Nb4VSi (P4/mcc)

This crystal was modelled from Nb4FeSi (P4/mcc) by replacing Fe by V.

PBE: plane-wave DFT (VASP), gave the structure
MACE-MPA-0: machine-learned potential, relaxed for itself
r2SCAN: meta-GGA DFT (VASP), at the PBE geometry

Computing times, on virtual CPUs of a shared server
Method | k-points | One run
PBE (VASP) | 5×5×6 | 2.3 min on 2 CPUs
r2SCAN (VASP) | 5×5×6 | 3.7 min on 6 CPUs
MACE-MPA-0 | n/a | under 1 s on 1 CPU
One run is the wall time to compute the 12-atom cell from scratch, at fixed geometry with those k-points, plus any analysis of its bands, orbitals and charges, which differs between methods.

The density of states is a broadened average over interpolated bands, and can be 20% or more from the value at the Fermi level itself.

Formation energy (eV/atom): PBE gives −0.135, MACE-MPA-0 gives −0.172
Volume per atom (Å³): PBE gives 16.94, MACE-MPA-0 gives 16.89
Bulk modulus (GPa): MACE-MPA-0 gives 152
Density of states within 0.4 eV of E_F (states/eV per atom): PBE gives 1.15, r2SCAN gives 1.05

It has no band gap in PBE, and the states at the Fermi level are mainly Nb d and V d.

At 0 K, MACE-MPA-0 finds no imaginary vibration in a supercell of 24 atoms.

Tetragonal, P4/mcc (No. 124), with a = 6.280 Å, c = 5.154 Å
Si 2c (1/2, 1/2, 1/4)
V 2a (0, 0, 1/4)
Nb 8m (0.161, 0.343, 0)